Relaxed structures: GaAl2Sb3

The Al and Ga atoms of GaAl2Sb3 were arranged in different patterns on the sites that they share. All patterns used one cell of 12 atoms with 6 of these sites, and the atoms and the lattice relaxed.

GaAl2Sb3 (Cc), relaxed in PBEsol (VASP):
{"group": "Cc", "cell": {"a": 7.532, "b": 13.047, "c": 7.532, "beta": 109.44}, "sites": [["Al", "4a", 0.4167, 0.2504, 0.0006], ["Al", "4a", 0.4173, 0.0835, 0.5008], ["Ga", "4a", 0.4169, 0.4173, 0.5007], ["Sb", "4a", 0.041, 0.0824, 0.3741], ["Sb", "4a", 0.0411, 0.2487, 0.8762], ["Sb", "4a", 0.0437, 0.4165, 0.3765]]}
